Relaxed structures: TiMoCN

In TiMoCN, one N atom in 8 was replaced by P or S. All runs used one cell of 32 atoms, in which the atoms and the lattice relaxed.

TiMoCN (P63mc), spin-polarized, relaxed in PBEsol:
{"group": "P6_3mc", "cell": {"a": 2.887, "c": 11.095}, "sites": [["C", "2b", "1/3", "2/3", 0.3764], ["Mo", "2a", 0, 0, 0.4987], ["N", "2b", "1/3", "2/3", 0.1263], ["Ti", "2a", 0, 0, 0.2486]]}

P substituting for N in TiMoCN (P63mc), 1 in 8, spin-polarized, relaxed in PBEsol:
{"group": "P3m1", "cell": {"a": 5.848, "c": 11.184}, "sites": [["C", "1a", 0, 0, 0.1241], ["C", "1b", "1/3", "2/3", 0.6371], ["C", "3d", 0.3345, 0.1672, 0.6243], ["C", "3d", 0.5011, 0.0022, 0.118], ["Mo", "1c", "2/3", "1/3", 0.5026], ["Mo", "1c", "2/3", "1/3", 0.9999], ["Mo", "3d", 0.1594, 0.3187, 0.9994], ["Mo", "3d", 0.1803, 0.3606, 0.508], ["N", "1b", "1/3", "2/3", 0.8765], ["N", "3d", 0.3338, 0.1669, 0.873], ["N", "3d", 0.5003, 0.0006, 0.3746], ["P", "1a", 0, 0, 0.3732], ["Ti", "1c", "2/3", "1/3", 0.2514], ["Ti", "1c", "2/3", "1/3", 0.7487], ["Ti", "3d", 0.1656, 0.3312, 0.7545], ["Ti", "3d", 0.177, 0.354, 0.2438]]}

P substituting for N in TiMoCN (P63mc), 1 in 8, spin-polarized, relaxed in r2SCAN (doubtful):
{"group": "P3m1", "cell": {"a": 5.917, "c": 11.219}, "sites": [["C", "1a", 0, 0, 0.1263], ["C", "1b", "1/3", "2/3", 0.6379], ["C", "3d", 0.3358, 0.1679, 0.6216], ["C", "3d", 0.5004, 0.0008, 0.1161], ["Mo", "1c", "2/3", "1/3", 0.0026], ["Mo", "1c", "2/3", "1/3", 0.505], ["Mo", "3d", 0.153, 0.3059, 0.9996], ["Mo", "3d", 0.1845, 0.369, 0.5072], ["N", "1b", "1/3", "2/3", 0.8787], ["N", "3d", 0.3362, 0.1681, 0.8733], ["N", "3d", 0.5004, 0.0008, 0.3744], ["P", "1a", 0, 0, 0.3766], ["Ti", "1c", "2/3", "1/3", 0.2523], ["Ti", "1c", "2/3", "1/3", 0.7509], ["Ti", "3d", 0.1662, 0.3325, 0.754], ["Ti", "3d", 0.176, 0.352, 0.2436]]}

S substituting for N in TiMoCN (P63mc), 1 in 8, spin-polarized, relaxed in PBEsol:
{"group": "P3m1", "cell": {"a": 5.843, "c": 11.174}, "sites": [["C", "1a", 0, 0, 0.1247], ["C", "1b", "1/3", "2/3", 0.6375], ["C", "3d", 0.3341, 0.1671, 0.6236], ["C", "3d", 0.5007, 0.0014, 0.1188], ["Mo", "1c", "2/3", "1/3", 0.0001], ["Mo", "1c", "2/3", "1/3", 0.5031], ["Mo", "3d", 0.1594, 0.3187, 0.9995], ["Mo", "3d", 0.183, 0.366, 0.5077], ["N", "1b", "1/3", "2/3", 0.8768], ["N", "3d", 0.334, 0.167, 0.8727], ["N", "3d", 0.5003, 0.0006, 0.3743], ["S", "1a", 0, 0, 0.3741], ["Ti", "1c", "2/3", "1/3", 0.2512], ["Ti", "1c", "2/3", "1/3", 0.7484], ["Ti", "3d", 0.1654, 0.3308, 0.7542], ["Ti", "3d", 0.1759, 0.3517, 0.244]]}

S substituting for N in TiMoCN (P63mc), 1 in 8, spin-polarized, relaxed in r2SCAN (doubtful):
{"group": "P3m1", "cell": {"a": 5.915, "c": 11.205}, "sites": [["C", "1a", 0, 0, 0.127], ["C", "1b", "1/3", "2/3", 0.6383], ["C", "3d", 0.3355, 0.1678, 0.6211], ["C", "3d", 0.5, 0, 0.1172], ["Mo", "1c", "2/3", "1/3", 0.0025], ["Mo", "1c", "2/3", "1/3", 0.505], ["Mo", "3d", 0.1532, 0.3063, 0.9996], ["Mo", "3d", 0.1871, 0.3743, 0.5073], ["N", "1b", "1/3", "2/3", 0.8791], ["N", "3d", 0.3365, 0.1682, 0.8731], ["N", "3d", 0.5001, 0.0002, 0.3743], ["S", "1a", 0, 0, 0.3775], ["Ti", "1c", "2/3", "1/3", 0.2517], ["Ti", "1c", "2/3", "1/3", 0.7513], ["Ti", "3d", 0.1659, 0.3319, 0.7538], ["Ti", "3d", 0.1754, 0.3507, 0.2427]]}
